Relaxed structures: Ga2PAs

One point defect at a time was put into Ga2PAs: P vacancy; P-on-Ga antisite (next to 1 Ga and 3 P). The perfect cell has 28 atoms. Its lattice was held, and the atoms relaxed.

Ga2PAs (R3m), relaxed in PBE (VASP):
{"group": "R3m", "cell": {"a": 3.977, "c": 19.757}, "sites": [["As", "3a", 0, 0, 0.9416], ["Ga", "3a", 0, 0, 0.4357], ["Ga", "3a", 0, 0, 0.5619], ["P", "3a", 0, 0, 0.0609]]}

A neutral P vacancy in Ga2PAs (R3m), 28-atom cell, relaxed in PBE (VASP):
{"group": "R3", "cell": {"a": 10.522, "c": 19.757}, "sites": [["As", "3a", 0, 0, 0.1677], ["As", "9b", 0.0487, 0.8045, 0.8694], ["As", "9b", 0.1428, 0.4253, 0.2052], ["Ga", "3a", 0, 0, 0.5839], ["Ga", "3a", 0, 0, 0.7093], ["Ga", "9b", 0.0435, 0.8304, 0.2446], ["Ga", "9b", 0.0459, 0.8125, 0.3734], ["Ga", "9b", 0.1414, 0.4275, 0.709], ["Ga", "9b", 0.1462, 0.4325, 0.5811], ["P", "9b", 0.0464, 0.8066, 0.7503], ["P", "9b", 0.1422, 0.4282, 0.0859]]}

A neutral P-on-Ga antisite (next to 1 Ga and 3 P) in Ga2PAs (R3m), 28-atom cell, relaxed in PBE (VASP):
{"group": "R3", "cell": {"a": 10.522, "c": 19.757}, "sites": [["As", "3a", 0, 0, 0.7722], ["As", "9b", 0.0468, 0.8083, 0.4354], ["As", "9b", 0.1423, 0.4288, 0.7759], ["Ga", "3a", 0, 0, 0.1591], ["Ga", "9b", 0.0412, 0.8087, 0.9449], ["Ga", "9b", 0.0449, 0.8083, 0.8187], ["Ga", "9b", 0.141, 0.4342, 0.278], ["Ga", "9b", 0.1447, 0.433, 0.1513], ["P", "3a", 0, 0, 0.2881], ["P", "3a", 0, 0, 0.654], ["P", "9b", 0.0517, 0.8005, 0.316], ["P", "9b", 0.1418, 0.4328, 0.6556]]}
